AlMoC2 (P-6m2)

AlMoC2 was derived from AlNbC2 (P3m1; itself made from NbN by substitution) by replacing Nb by Mo.

The geometry is from PBEsol (420 eV cutoff) under symmetry constraints. Values from the machine-learned potential PET-OMat-S follow a separate relaxation.

Computing times, on virtual CPUs of a shared Intel Xeon (Granite Rapids) server
Method | k-points | One run
PBEsol | 13×13×9 | 26 s on 1 CPU
r2SCAN | 13×13×9 | 11 s on 1 CPU
PET-OMat-S | n/a | under 1 s on 1 CPU
One run is the wall time to compute the 4-atom cell from scratch, at fixed geometry with those k-points, plus any analysis of its bands, orbitals and charges, which differs between methods.

The formation energy's elemental references include diamond-cubic C. The plasma energy is the unscreened one, from the bands' slopes on the Fermi surface, which was sampled on a fine grid of its own, and not on the k-mesh. It is not the plasmon's energy, which is shifted by transitions between bands. Among metals that have been measured, Drude fits to optical data mostly come within 10% of such values for simple and noble metals. They are up to about 40% lower for transition metals and their compounds, and lower still for strongly correlated ones. The mean over directions is a root mean square. The resistivity is only the part that phonons cause in a perfect, ordered crystal, by the Boltzmann equation with harmonic phonons and no thermal expansion. In tests, half of 39 compounds measured 1.2 to 2 times PBEsol's, in part from their defects. A third measured more, carbides often several times as much, and a few somewhat less. The mean over directions is the inverse of the mean conductivity, and is near a polycrystal's value.

Hexagonal, P-6m2 (No. 187), with a = 3.481 Å, c = 4.334 Å
C 1c (1/3, 2/3, 0), 1f (2/3, 1/3, 1/2)
Al 1d (1/3, 2/3, 1/2)
Mo 1e (2/3, 1/3, 0)

Formation energy (eV/atom): PBEsol gives 0.201, PET-OMat-S gives 0.223
Volume per atom (Å³): PBEsol gives 11.37, PET-OMat-S gives 11.64
Resistivity from phonons at 300 K (mean over directions), in μΩ cm: PBEsol gives 9.8
Drude plasma energy (mean over directions), in eV: PBEsol gives 5.82

It has no band gap in PBEsol, and the states at the Fermi level are mainly Mo d.

At 0 K, PBEsol finds no imaginary vibration in a supercell of 108 atoms. In PBEsol it is unstable against its elements.